Crystal record: Ca2PtNi3 (R-3m)

The starting structure is a calculated one from the Alexandria database (agm005840369).

Method
Structure relaxed by r2SCAN in our DFT code. Relaxed separately: the hybrid HSE06 (our DFT code).

Computing times, on virtual CPUs of a shared AMD EPYC server
Method | k-points | One run
r2SCAN (our DFT code) | 10×10×10 | 68 s on 1 CPU
r2SCAN-L (VASP) | 10×10×10 | not given
r2SCAN+SOC (our DFT code) | 10×10×10 | 2.5 min on 4 CPUs
HSE06 (our DFT code) | 8×8×8 | 41 s on 8 CPUs
One run is the wall time to compute the 6-atom cell from scratch, at fixed geometry with those k-points, plus any analysis of its bands, orbitals and charges, which differs between methods.

The properties listed below are for a state with no moment on Ni. The plasma energy is the unscreened one, from the bands' slopes on the Fermi surface, which was sampled on a fine grid of its own, and not on the k-mesh. It is not the plasmon's energy, which is shifted by transitions between bands. Among metals that have been measured, Drude fits to optical data mostly come within 10% of such values for simple and noble metals. They are up to about 40% lower for transition metals and their compounds, and lower still for strongly correlated ones. The mean over directions is a root mean square. Spin-orbit coupling can matter with Pt: in tests on metals with 5d elements, it lowered the plasma energy by 5% typically and 17% at most. The resistivity is only the part that phonons cause in a perfect, ordered crystal, by the Boltzmann equation with harmonic phonons and no thermal expansion. In tests, half of 74 compounds measured 1.1 to 2 times r2SCAN's value, or 1.2 to 2.1 times PBEsol's, in part from their defects. A quarter measured more, carbides often several times as much, and a few about a third less than was computed. Spin-orbit coupling is left out, and can matter with Pt: in tests with Ta, W, Re, Ir and Pt, leaving it out put the resistivity 4 to 36% low. The mean over directions is the inverse of the mean conductivity, and is near a polycrystal's value. HSE06 tends to make a metal's bands too wide and its moments too large, so a GGA is often nearer to measurement.

Properties
Formation energy (eV/atom): r2SCAN gives −0.412, HSE06 gives −0.357
Volume per atom (Å³): r2SCAN gives 15.91, HSE06 gives 16.09
Resistivity from phonons at 300 K (mean over directions), in μΩ cm: r2SCAN gives 23.4
Drude plasma energy (mean over directions), in eV: r2SCAN gives 3.64

It has no band gap in r2SCAN, and the states at the Fermi level are mainly Ni d. It has none in HSE06 either.

Stability
At 0 K, r2SCAN finds no imaginary vibration in a supercell of 48 atoms.

Structure
The crystal is trigonal (R-3m). Its primitive cell in JSON:
{"lattice_angstrom": [[2.5367, 1.4646, 4.2821], [-2.5367, 1.4646, 4.2821], [0.0, -2.9292, 4.2821]], "species": ["Ca", "Ca", "Ni", "Ni", "Ni", "Pt"], "fractional": [[0.3766, 0.3766, 0.3766], [0.6234, 0.6234, 0.6234], [0.0, 0.0, 0.5], [0.5, 0.0, 0.0], [0.0, 0.5, 0.0], [0.0, 0.0, 0.0]]}